Relaxed structures: SnGeSSe

One point defect at a time was put into SnGeSSe: Sn-on-S antisite; Se vacancy; Sn vacancy. The perfect cell has 28 atoms. Its lattice was held, and the atoms relaxed.

A neutral Sn-on-S antisite in SnGeSSe (R3m), 28-atom cell, relaxed in PBEsol (GPAW):
{"group": "R3", "cell": {"a": 10.522, "c": 19.864}, "sites": [["Ge", "3a", 0, 0, 0.2856], ["Ge", "9b", 0.0461, 0.233, 0.9502], ["Ge", "9b", 0.1476, 0.7182, 0.2889], ["S", "9b", 0.0426, 0.2343, 0.2034], ["S", "9b", 0.1462, 0.7128, 0.5395], ["Se", "3a", 0, 0, 0.0271], ["Se", "9b", 0.0519, 0.2382, 0.6934], ["Se", "9b", 0.1487, 0.7191, 0.027], ["Sn", "3a", 0, 0, 0.5409], ["Sn", "3a", 0, 0, 0.7935], ["Sn", "9b", 0.0447, 0.2413, 0.4542], ["Sn", "9b", 0.1396, 0.7107, 0.7944]]}

A neutral Sn vacancy in SnGeSSe (R3m), 28-atom cell, relaxed in PBEsol (GPAW):
{"group": "R3", "cell": {"a": 10.522, "c": 19.864}, "sites": [["Ge", "3a", 0, 0, 0.1428], ["Ge", "9b", 0.0342, 0.2359, 0.8116], ["Ge", "9b", 0.1296, 0.7013, 0.1401], ["S", "3a", 0, 0, 0.3922], ["S", "9b", 0.0432, 0.2388, 0.0608], ["S", "9b", 0.133, 0.7208, 0.3972], ["Se", "3a", 0, 0, 0.8865], ["Se", "9b", 0.0541, 0.2419, 0.5519], ["Se", "9b", 0.1442, 0.7162, 0.882], ["Sn", "9b", 0.0526, 0.2423, 0.3161], ["Sn", "9b", 0.1422, 0.7192, 0.6494]]}
